Relaxed structures: Sc3NiCu2

One point defect at a time was put into Sc3NiCu2: Sc-on-Ni antisite; Sc-on-Cu antisite. The perfect cell has 24 atoms. Its lattice was held, and the atoms relaxed.

Sc3NiCu2 (Cmmm), relaxed in PBEsol:
{"group": "Cmmm", "cell": {"a": 4.499, "b": 13.447, "c": 3.19}, "sites": [["Cu", "4j", 0, 0.1678, 0.5], ["Ni", "2c", 0, 0.5, 0.5], ["Sc", "2a", 0, 0, 0], ["Sc", "4i", 0, 0.3379, 0]]}

Sc3NiCu2 (Cmmm), relaxed in r2SCAN+rVV10:
{"group": "Cmmm", "cell": {"a": 4.518, "b": 13.517, "c": 3.205}, "sites": [["Cu", "4j", 0, 0.1663, 0.5], ["Ni", "2c", 0, 0.5, 0.5], ["Sc", "2a", 0, 0, 0], ["Sc", "4i", 0, 0.3374, 0]]}

A neutral Sc-on-Ni antisite in Sc3NiCu2 (Cmmm), 24-atom cell, relaxed in r2SCAN:
{"group": "C2/m", "cell": {"a": 7.87, "b": 13.564, "c": 7.87, "beta": 109.63}, "sites": [["Cu", "4g", 0, 0.3341, 0], ["Cu", "4h", 0, 0.1665, 0.5], ["Cu", "8j", 0.2369, 0.156, 0.2412], ["Ni", "2d", 0, 0.5, 0.5], ["Ni", "4i", 0.2323, 0, 0.7719], ["Sc", "2a", 0, 0, 0], ["Sc", "4i", 0.0986, 0.5, 0.8597], ["Sc", "4i", 0.1387, 0, 0.4018], ["Sc", "8j", 0.1233, 0.3331, 0.3795], ["Sc", "8j", 0.1326, 0.1717, 0.8647]]}

A neutral Sc-on-Ni antisite in Sc3NiCu2 (Cmmm), 24-atom cell, relaxed in PBEsol:
{"group": "C2/m", "cell": {"a": 7.806, "b": 13.447, "c": 7.806, "beta": 109.62}, "sites": [["Cu", "4g", 0, 0.3335, 0], ["Cu", "4h", 0, 0.1687, 0.5], ["Cu", "8j", 0.2379, 0.1575, 0.2431], ["Ni", "2d", 0, 0.5, 0.5], ["Ni", "4i", 0.2333, 0, 0.7718], ["Sc", "2a", 0, 0, 0], ["Sc", "4i", 0.101, 0.5, 0.8614], ["Sc", "4i", 0.1362, 0, 0.3995], ["Sc", "8j", 0.1239, 0.3344, 0.3783], ["Sc", "8j", 0.1319, 0.1715, 0.866]]}

A neutral Sc-on-Ni antisite in Sc3NiCu2 (Cmmm), 24-atom cell, relaxed in r2SCAN+rVV10:
{"group": "C2/m", "cell": {"a": 7.842, "b": 13.517, "c": 7.842, "beta": 109.64}, "sites": [["Cu", "4g", 0, 0.3342, 0], ["Cu", "4h", 0, 0.1665, 0.5], ["Cu", "8j", 0.2371, 0.1561, 0.2416], ["Ni", "2d", 0, 0.5, 0.5], ["Ni", "4i", 0.2328, 0, 0.7716], ["Sc", "2a", 0, 0, 0], ["Sc", "4i", 0.0987, 0.5, 0.8598], ["Sc", "4i", 0.1386, 0, 0.4018], ["Sc", "8j", 0.1234, 0.3331, 0.3793], ["Sc", "8j", 0.1325, 0.1718, 0.8649]]}

A neutral Sc-on-Cu antisite in Sc3NiCu2 (Cmmm), 24-atom cell, relaxed in r2SCAN:
24
Lattice="2.2674 -6.7819 3.2159 2.2674 6.7819 3.2159 -4.5349 0 6.4318" pbc="T T T"
Sc -0.049 -0.035 3.222
Sc 2.122 2.154 3.16
Sc 2.264 -2.046 3.332
Sc 2.227 6.715 3.283
Cu 2.293 -4.452 4.607
Cu 0 -2.286 4.824
Ni -2.353 0.149 4.771
Cu 0 2.224 4.824
Cu 2.379 4.399 4.843
Ni 2.353 0.149 4.877
Sc -2.264 -2.046 6.315
Sc 0.137 -4.586 6.358
Sc 0.049 -0.035 6.425
Sc 0 4.563 6.397
Sc 2.268 -2.219 6.466
Sc -2.122 2.154 6.487
Sc 2.131 2.196 6.506
Sc -2.267 -4.429 8.04
Cu -0.111 -2.383 8.02
Ni 2.267 -0.08 8.04
Ni -2.267 -0.03 8.04
Cu -2.267 4.442 8.04
Cu -0.026 2.33 8.257
Sc 0.04 -0.067 9.581

A neutral Sc-on-Cu antisite in Sc3NiCu2 (Cmmm), 24-atom cell, relaxed in PBEsol:
24
Lattice="2.2494 -6.7236 3.1897 2.2494 6.7236 3.1897 -4.4988 0 6.3794" pbc="T T T"
Sc 2.118 2.136 3.138
Sc -0.041 -0.028 3.193
Sc 2.217 6.66 3.25
Sc 2.247 -2.032 3.288
Cu 2.275 -4.403 4.586
Ni -2.325 0.133 4.73
Cu 0 -2.272 4.785
Ni 2.325 0.133 4.839
Cu 0 2.225 4.785
Cu 2.335 4.358 4.805
Sc 0.122 -4.553 6.308
Sc -2.247 -2.032 6.281
Sc 2.251 -2.195 6.403
Sc 0.041 -0.028 6.376
Sc -2.118 2.136 6.431
Sc -0.001 4.529 6.356
Sc 2.127 2.17 6.451
Sc -2.249 -4.392 7.974
Cu -0.086 -2.366 7.954
Ni 2.249 -0.088 7.974
Ni -2.249 -0.021 7.974
Cu -2.249 4.395 7.974
Cu -0.026 2.321 8.173
Sc 0.033 -0.063 9.509

A neutral Sc-on-Cu antisite in Sc3NiCu2 (Cmmm), 24-atom cell, relaxed in r2SCAN+rVV10:
24
Lattice="2.2591 -6.7584 3.2046 2.2591 6.7584 3.2046 -4.5182 0 6.4093" pbc="T T T"
Sc 2.115 2.151 3.15
Sc -0.046 -0.033 3.211
Sc 2.256 -2.043 3.318
Sc 2.221 6.689 3.272
Cu 2.285 -4.44 4.594
Cu 0 -2.274 4.807
Ni -2.342 0.144 4.756
Cu 0 2.219 4.807
Cu 2.367 4.384 4.827
Ni 2.342 0.144 4.858
Sc 0.136 -4.568 6.335
Sc -2.256 -2.043 6.296
Sc 2.259 -2.21 6.442
Sc 0.046 -0.033 6.403
Sc 0.001 4.548 6.376
Sc -2.115 2.151 6.464
Sc 2.123 2.19 6.484
Sc -2.259 -4.419 8.012
Cu -0.108 -2.375 7.991
Ni 2.259 -0.076 8.012
Ni -2.259 -0.027 8.012
Cu -2.259 4.43 8.012
Cu -0.026 2.318 8.225
Sc 0.038 -0.069 9.547
